Relaxed structures: Cu6ZnGa

In Cu6ZnGa, one Ga atom in 6 was replaced by Li or Si. All runs used one cell of 48 atoms, in which the atoms and the lattice relaxed.

Cu6ZnGa (P-6m2), relaxed in HSE06:
{"group": "P-6m2", "cell": {"a": 5.206, "c": 4.26}, "sites": [["Cu", "3j", 0.0022, 0.5011, 0], ["Cu", "3k", 0.1681, 0.3361, 0.5], ["Ga", "1f", "2/3", "1/3", 0.5], ["Zn", "1a", 0, 0, 0]]}

Li substituting for Ga in Cu6ZnGa (P-6m2), 1 in 6, relaxed in r2SCAN:
{"group": "P-62m", "cell": {"a": 8.888, "c": 8.392}, "sites": [["Cu", "3f", 0, 0.499, 0], ["Cu", "3g", 0, 0.4997, 0.5], ["Cu", "6i", 0, 0.1683, 0.2499], ["Cu", "6j", 0.1645, 0.3326, 0], ["Cu", "6k", 0.1659, 0.3342, 0.5], ["Cu", "12l", 0.1648, 0.4992, 0.2496], ["Ga", "1b", 0, 0, 0.5], ["Ga", "2c", "1/3", "2/3", 0], ["Ga", "2d", "1/3", "2/3", 0.5], ["Li", "1a", 0, 0, 0], ["Zn", "6i", 0, 0.6694, 0.2481]]}

Li substituting for Ga in Cu6ZnGa (P-6m2), 1 in 6, relaxed in PBEsol:
{"group": "P-62m", "cell": {"a": 8.853, "c": 8.364}, "sites": [["Cu", "3f", 0, 0.4998, 0], ["Cu", "3g", 0, 0.499, 0.5], ["Cu", "6i", 0, 0.1681, 0.2503], ["Cu", "6j", 0.1658, 0.3341, 0], ["Cu", "6k", 0.1646, 0.3324, 0.5], ["Cu", "12l", 0.1648, 0.4991, 0.2504], ["Ga", "1a", 0, 0, 0], ["Ga", "2c", "1/3", "2/3", 0], ["Ga", "2d", "1/3", "2/3", 0.5], ["Li", "1b", 0, 0, 0.5], ["Zn", "6i", 0, 0.6692, 0.2518]]}

Li substituting for Ga in Cu6ZnGa (P-6m2), 1 in 6, relaxed in HSE06:
{"group": "P-62m", "cell": {"a": 9.012, "c": 8.517}, "sites": [["Cu", "3f", 0, 0.4994, 0], ["Cu", "3g", 0, 0.4989, 0.5], ["Cu", "6i", 0, 0.1684, 0.2494], ["Cu", "6j", 0.1661, 0.3347, 0], ["Cu", "6k", 0.1648, 0.3335, 0.5], ["Cu", "12l", 0.1652, 0.4998, 0.2504], ["Ga", "1a", 0, 0, 0], ["Ga", "2c", "1/3", "2/3", 0], ["Ga", "2d", "1/3", "2/3", 0.5], ["Li", "1b", 0, 0, 0.5], ["Zn", "6i", 0, 0.6697, 0.252]]}

Si substituting for Ga in Cu6ZnGa (P-6m2), 1 in 6, relaxed in r2SCAN:
{"group": "P-62m", "cell": {"a": 8.903, "c": 8.361}, "sites": [["Cu", "3f", 0, 0.499, 0], ["Cu", "3g", 0, 0.4988, 0.5], ["Cu", "6i", 0, 0.1659, 0.2471], ["Cu", "6j", 0.1642, 0.33, 0], ["Cu", "6k", 0.1648, 0.3322, 0.5], ["Cu", "12l", 0.1653, 0.4975, 0.2499], ["Ga", "1b", 0, 0, 0.5], ["Ga", "2c", "1/3", "2/3", 0], ["Ga", "2d", "1/3", "2/3", 0.5], ["Si", "1a", 0, 0, 0], ["Zn", "6i", 0, 0.6652, 0.2504]]}

Si substituting for Ga in Cu6ZnGa (P-6m2), 1 in 6, relaxed in PBEsol:
{"group": "P-62m", "cell": {"a": 8.871, "c": 8.33}, "sites": [["Cu", "3f", 0, 0.499, 0], ["Cu", "3g", 0, 0.4988, 0.5], ["Cu", "6i", 0, 0.1661, 0.2473], ["Cu", "6j", 0.1643, 0.3302, 0], ["Cu", "6k", 0.1649, 0.3323, 0.5], ["Cu", "12l", 0.1653, 0.4975, 0.2499], ["Ga", "1b", 0, 0, 0.5], ["Ga", "2c", "1/3", "2/3", 0], ["Ga", "2d", "1/3", "2/3", 0.5], ["Si", "1a", 0, 0, 0], ["Zn", "6i", 0, 0.6654, 0.2503]]}

Si substituting for Ga in Cu6ZnGa (P-6m2), 1 in 6, relaxed in HSE06:
{"group": "P-62m", "cell": {"a": 9.014, "c": 8.495}, "sites": [["Cu", "3f", 0, 0.4985, 0], ["Cu", "3g", 0, 0.4989, 0.5], ["Cu", "6i", 0, 0.1654, 0.2532], ["Cu", "6j", 0.1645, 0.3321, 0], ["Cu", "6k", 0.1638, 0.33, 0.5], ["Cu", "12l", 0.1659, 0.498, 0.25], ["Ga", "1a", 0, 0, 0], ["Ga", "2c", "1/3", "2/3", 0], ["Ga", "2d", "1/3", "2/3", 0.5], ["Si", "1b", 0, 0, 0.5], ["Zn", "6i", 0, 0.665, 0.2498]]}
